Crystal record: MnCoV4O8 (I-4)

The starting structure is that of MgMn5O8 (I-4m2), with the Mn on one of its sites replaced by V, and Mg replaced by Co.

Method
VASP relaxed the atoms and the lattice in PBE+U, with PBE PAW potentials (O, V_pv, Mn_pv, Co), a 520 eV cutoff, Gaussian smearing of 0.05 eV, U = 3.25 eV on V d, U = 3.9 eV on Mn d, U = 3.32 eV on Co d and 5×5×5 k-points along the computed cell's own vectors. r2SCAN was run once at that geometry, with no U, from the same starting spins. The spins are collinear and spin–orbit coupling is left out, so no moment has an orbital part. An atom's moment is the part within a sphere round it, so the atoms' moments needn't add up to the cell's. In a test, such moments on V to Ni lay typically 0.2 to 0.4 μB from measured ordered moments. In a test, a search of spin orders like the one below ended with antiparallel spins for three in four known antiferromagnets, and with parallel ones for seven in eight ferromagnets.

Computing times, on virtual CPUs of a shared server
Method | k-points | Work | Runs | Total CPU time
PBE+U (VASP) | 5×5×5 | 1 cell of 14 atoms, relaxed | 17 | 9 h
r2SCAN (VASP) | 5×5×5 | 1 cell of 14 atoms, fixed geometry | 1 | 3 h
A total includes any relaxation, mostly from another method's geometry, and further runs for band edges, spin states, other properties or references, whose cells and meshes can differ.

The relaxed crystal lies within 0.1 Å of the higher symmetry I-4m2. In a test of crystals so near a higher symmetry, about one in twenty had stopped over 1 meV per atom short of its minimum. The PBE+U formation energy is against the pure elements, each relaxed by the same method but with no U on V, Mn or Co. It includes the fitted corrections of Wang et al. (2021) that the Materials Project uses: −0.687 eV for each O, −1.700 eV for each V, −1.668 eV for each Mn and −1.638 eV for each Co. In a test on known compounds, such values lay typically 0.05 eV per atom from measured enthalpies, and over 0.18 in one case of ten. It doesn't show whether the crystal is stable against other compounds.

Structure
The crystal is tetragonal, I-4 (No. 82), with a = 6.130 Å, c = 8.515 Å. These and the sites are of the conventional cell, and the computed one has 14 atoms.

Element | Site | Position | Spin moment in PBE+U (μB) | Spin moment in r2SCAN (μB)
O | 8g | 0.0063, 0.2715, 0.1339 | −0.05 | −0.07
O | 8g | 0.2231, 0.0069, 0.3865 | −0.02 | −0.04
V | 8g | 0.2502, 0.4989, 0.1251 | 1.86 | 1.80
Mn | 2d | 1/2, 0, 1/4 | −4.55 | −4.41
Co | 2a | 0, 0, 0 | −2.66 | −2.57

Results
Net spin moment of the 14-atom cell: PBE+U gives 0.00 μB, r2SCAN gives 0.00 μB
Formation energy: PBE+U gives −2.331 eV/atom
Volume: PBE+U gives 11.43 Å³ per atom

In PBE+U the state given has antiparallel spins that cancel, and a gap at the computed k-points. Its spins started with sizes of 3 μB on V, 5 μB on Mn and 4 μB on Co. The crystal was first relaxed from a start with parallel spins, and two other patterns of signs were then tried at that geometry. The lower lay 22 meV per atom of Co, Mn or V below the first state, so it was relaxed in its turn and was taken further. The first had parallel spins, with a net moment of 16.00 μB for this cell. An order that wasn't tried may lie lower. While the symmetry was kept, the lowest of these states had partly filled d levels and no gap. So it was relaxed again with no symmetry, which lets the d orbitals fill otherwise. That lowered it by 102 meV per atom, and gave the structure and values here. The orders weren't compared again. Any distortions of under 0.02 Å were then averaged out. The crystal started in the space group I-4m2 and ended in I-4. That change may belong to this one state at 0 K, and need not be seen in a sample.